Computed properties of YGa3Al4N8 (Pm)

YGa3Al4N8 was modelled from InGa3Al4N8 (Pm; itself made from AlN by substitution) by replacing In by Y.

How was it computed?
Structure relaxed by PBEsol in the program VASP. Also run on that structure: the hybrid HSE06@PBE (GPAW). Relaxed separately: the machine-learned potential PET-MAD-S 1.6.

Computing times, on virtual CPUs of a shared server
Method | k-points | One run
PBEsol (VASP) | 5×9×3 | not given
LAK (VASP) | 5×9×3 | not given
HSE06@PBE (GPAW) | 3×5×2 | 3.4 min on 4 CPUs
PET-MAD-S 1.6 | n/a | under 1 s on 1 CPU
One run is the wall time to compute the 16-atom cell from scratch, at fixed geometry with those k-points, plus any analysis of its bands, orbitals and charges, which differs between methods.

The HSE06@PBE k-mesh misses a band edge, which was reached by a step of 0.12 eV along the PBEsol bands.

What does the calculation predict?
Method | Band gap (eV) | Formation energy (eV/atom) | Volume per atom (Å³) | Bulk modulus (GPa)
PBEsol | 2.29 | −1.101 | 11.63 | n/a
HSE06@PBE | 3.61 | n/a | n/a | n/a
PET-MAD-S 1.6 | n/a | −1.199 | 11.65 | 182

In PBEsol the gap is indirect; the valence edge is mainly N p.

What is known of its stability?
At 0 K, PET-MAD-S 1.6 finds no imaginary vibration in a supercell of 32 atoms.

Where are the atoms?
The crystal is monoclinic (Pm). Its primitive cell in POSCAR format:
YGa3Al4N8
1.0
-5.5748 0 -0.0341
0 -3.2172 0
0.0636 0 10.3713
N Al Ga Y
8 4 3 1
Direct
0.1573 0.5 0.4642
0.8091 0.5 0.188
0.1686 0.5 0.9369
0.8319 0.5 0.6878
0.6663 0 0.4374
0.37 0 0.1668
0.6662 0 0.9365
0.3259 0 0.7017
0.8256 0.5 0.5034
0.1603 0.5 0.7505
0.6688 0 0.2452
0.3388 0 0.9882
0.8299 0.5 0.9983
0.3326 0 0.5139
0.6677 0 0.7507
0.1811 0.5 0.2505